Computed properties of CoCdB2 (Amm2)

CoCdB2 was derived from CoAuB2 (Amm2; itself made from NiB by substitution) by replacing Au by Cd.

How was it computed?
Structure relaxed by PBEsol in the program VASP. Relaxed separately: the machine-learned potential MACE-MPA-0.

Computing times, on virtual CPUs of a shared server
Method | k-points | One run
PBEsol (VASP) | 13×14×14 | 2.9 min on 1 CPU
MACE-MPA-0 | n/a | under 1 s on 1 CPU
One run is the wall time to compute the 4-atom cell from scratch, at fixed geometry with those k-points, plus any analysis of its bands, orbitals and charges, which differs between methods.

The cell's proportions changed by 45% as it relaxed. A machine-learned potential finds that this structure, once disturbed, distorts and gains at least 87 meV per atom. The density of states is a broadened average over interpolated bands, and can be 20% or more from the value at the Fermi level itself. The properties listed below are for a state with no moment on Co. The Fermi velocity is from interpolated bands, which at times puts it 10 to 20% too low.

Where are the atoms?
The crystal is orthorhombic (Amm2). Its primitive cell in POSCAR format:
CoCdB2
1.0
2.9426 0 0
0 1.3655 5.3249
0 -1.3655 5.3249
B Co Cd
2 1 1
Direct
0.5 0.5664 0.5664
0 0.4888 0.4888
0 0.1288 0.1288
0.5 0.816 0.816

What does the calculation predict?
Formation energy (eV/atom): PBEsol gives 0.283, MACE-MPA-0 gives 0.284
Volume per atom (Å³): PBEsol gives 10.70, MACE-MPA-0 gives 11.30
Density of states at E_F (states/eV per atom): PBEsol gives 0.55
Mean Fermi velocity (10⁵ m/s): PBEsol gives 3.0

It has no band gap in PBEsol, and the states at the Fermi level are mainly Co d.

What is known of its stability?
At 0 K, MACE-MPA-0 finds it unstable against strain. In PBEsol it is unstable against its elements.